Relaxed structures: Ge2SeTe

In Ge2SeTe, every Ge atom was replaced by Cd, Sn or Pb. Each began in the structure of Ge2SeTe, and the atoms and the lattice relaxed within its symmetry.

Ge2SeTe (P21/m), relaxed in rev-vdW-DF2 (VASP):
{"group": "P2_1/m", "cell": {"a": 4.214, "b": 4.1, "c": 11.721, "beta": 91.17}, "sites": [["Ge", "2e", 0.2402, 0.75, 0.6417], ["Ge", "2e", 0.3001, 0.75, 0.1278], ["Se", "2e", 0.2816, 0.75, 0.8719], ["Te", "2e", 0.2418, 0.75, 0.3736]]}

Ge2SeTe (P21/m), relaxed in LDA (Quantum ESPRESSO):
{"group": "P2_1/m", "cell": {"a": 4.085, "b": 4.026, "c": 11.387, "beta": 90.57}, "sites": [["Ge", "2e", 0.2597, 0.75, 0.6354], ["Ge", "2e", 0.2963, 0.75, 0.1208], ["Se", "2e", 0.269, 0.75, 0.875], ["Te", "2e", 0.2433, 0.75, 0.3742]]}

Cd2SeTe (P4/nmm), relaxed in rev-vdW-DF2 (VASP):
{"group": "P4/nmm", "origin": 2, "cell": {"a": 4.17, "c": 11.848}, "sites": [["Cd", "2c", 0.25, 0.25, 0.1167], ["Cd", "2c", 0.25, 0.25, 0.6415], ["Se", "2c", 0.25, 0.25, 0.8814], ["Te", "2c", 0.25, 0.25, 0.3711]]}

Sn2SeTe (P21/m), relaxed in rev-vdW-DF2 (VASP):
{"group": "P2_1/m", "cell": {"a": 4.517, "b": 4.365, "c": 12.31, "beta": 98.02}, "sites": [["Se", "2e", 0.3944, 0.75, 0.8698], ["Sn", "2e", 0.1965, 0.75, 0.1106], ["Sn", "2e", 0.2878, 0.75, 0.6357], ["Te", "2e", 0.2028, 0.75, 0.3635]]}

Pb2SeTe (P4/nmm), relaxed in rev-vdW-DF2 (VASP):
{"group": "P4/nmm", "origin": 2, "cell": {"a": 4.492, "c": 12.702}, "sites": [["Pb", "2c", 0.25, 0.25, 0.119], ["Pb", "2c", 0.25, 0.25, 0.6347], ["Se", "2c", 0.25, 0.25, 0.8774], ["Te", "2c", 0.25, 0.25, 0.3751]]}

Pb2SeTe (P4/nmm), relaxed in LDA (Quantum ESPRESSO):
{"group": "P4/nmm", "origin": 2, "cell": {"a": 4.395, "c": 12.43}, "sites": [["Pb", "2c", 0.25, 0.25, 0.1188], ["Pb", "2c", 0.25, 0.25, 0.6347], ["Se", "2c", 0.25, 0.25, 0.8772], ["Te", "2c", 0.25, 0.25, 0.3749]]}

Sn2SeTe (P21/m), held on the lattice of Ge2SeTe, relaxed in rev-vdW-DF2 (VASP):
{"group": "P2_1/m", "cell": {"a": 4.278, "b": 4.089, "c": 11.804, "beta": 97.18}, "sites": [["Se", "2e", 0.3971, 0.75, 0.8695], ["Sn", "2e", 0.149, 0.75, 0.1061], ["Sn", "2e", 0.3081, 0.75, 0.6321], ["Te", "2e", 0.1892, 0.75, 0.3663]]}
